Computed properties of CdYSn2 (P4/mmm)

CdYSn2 was built from MgYSn2 (P4/mmm) by replacing Mg by Cd.

Method
The geometry is from r2SCAN (our DFT code, 500 eV cutoff) under symmetry constraints. Values from the hybrid HSE06 (our DFT code), PBEsol (our DFT code) and the machine-learned potential PET-MAD-S 1.6 follow a separate relaxation.

Computing times, on virtual CPUs of a shared AMD EPYC server
Method | k-points | One run
r2SCAN (our DFT code) | 8×8×9 | 31 s on 1 CPU
r2SCAN (VASP) | 8×8×9 | not given
PBEsol (our DFT code) | 8×8×9 | 31 s on 1 CPU
SCAN (VASP) | 8×8×9 | not given
r2SCAN-L (VASP) | 8×8×9 | not given
HSE06 (our DFT code) | 7×7×7 | 28 s on 4 CPUs
PET-MAD-S 1.6 | n/a | under 1 s on 1 CPU
One run is the wall time to compute the 4-atom cell from scratch, at fixed geometry with those k-points, plus any analysis of its bands, orbitals and charges, which differs between methods.

The Fermi velocity is from interpolated bands, which at times puts it 10 to 20% too low. HSE06 tends to make a metal's bands too wide and its moments too large, so a GGA is often nearer to measurement. The density of states is a broadened average over interpolated bands, and can be 20% or more from the value at the Fermi level itself.

Structure
The crystal is tetragonal (P4/mmm). Its primitive cell in fractional coordinates:
a, b, c = 4.739, 4.739, 4.413 Å; α, β, γ = 90°, 90°, 90°
Cd 0.5 0.5 0
Y 0 0 0
Sn 0 0.5 0.5
Sn 0.5 0 0.5

Properties
Property | r2SCAN | HSE06 | PBEsol | PET-MAD-S 1.6
Formation energy (eV/atom) | −0.463 | −0.476 | −0.524 | −0.477
Volume per atom (Å³) | 24.78 | 24.74 | 23.90 | 24.68
Bulk modulus (GPa) | n/a | 62 | 67 | 57
Density of states at E_F (states/eV per atom) | 0.41 | 0.41 | 0.42 | n/a
Shear modulus (GPa) | n/a | 22 | 25 | 20
Debye temperature from elasticity (K) | n/a | 198 | 211 | 191
Highest phonon at Γ (cm⁻¹) | 168 | 172 | 174 | 166
Mean Fermi velocity (10⁵ m/s) | 8.0 | 7.3 | 7.3 | n/a

It has no band gap in r2SCAN, and the states at the Fermi level are mainly Sn p and Y d. It has none in HSE06 either.

Stability
At 0 K, r2SCAN finds no imaginary vibration at the zone centre.